Computed properties of Ta2PAsS6 (Cm)

This crystal was built from V2PAsS6 (Cm; itself made from VPS3 by substitution) by replacing V by Ta.

Method
PBE+D3(BJ): plane-wave DFT (GPAW), gave the structure
r2SCAN: meta-GGA DFT (VASP), at the PBE+D3(BJ) geometry

Computing times, on virtual CPUs of a shared server
Method | k-points | One run
PBE+D3(BJ) (GPAW) | 7×7×6 | 2.9 min on 8 CPUs
r2SCAN (VASP) | 7×7×6 | not given
One run is the wall time to compute the 10-atom cell from scratch, at fixed geometry with those k-points, plus any analysis of its bands, orbitals and charges, which differs between methods.

A machine-learned potential finds that this structure, once disturbed, distorts and gains at least 19 meV per atom. The density of states is a broadened average over interpolated bands, and can be 20% or more from the value at the Fermi level itself. The formation energy's elemental references include orthorhombic P and the S8 molecule.

Properties
Property | PBE+D3(BJ) | r2SCAN
Formation energy (eV/atom) | −0.546 | n/a
Volume per atom (Å³) | 19.79 | n/a
Density of states at E_F (states/eV per atom) | 0.51 | 0.42

It has no band gap in PBE+D3(BJ), and the states at the Fermi level are mainly Ta d.

Structure
Monoclinic, Cm (No. 8), with a = 5.801 Å, b = 11.213 Å, c = 6.405 Å, β = 108.2°
P 2a (0.957, 0, 0.854)
S 2a (0.264, 0, 0.754), 2a (0.679, 0, 0.209), 4b (0.243, 0.3435, 0.732), 4b (0.272, 0.1987, 0.252)
Ta 4b (0.490, 0.1897, 0.978)
As 2a (0.089, 0, 0.258)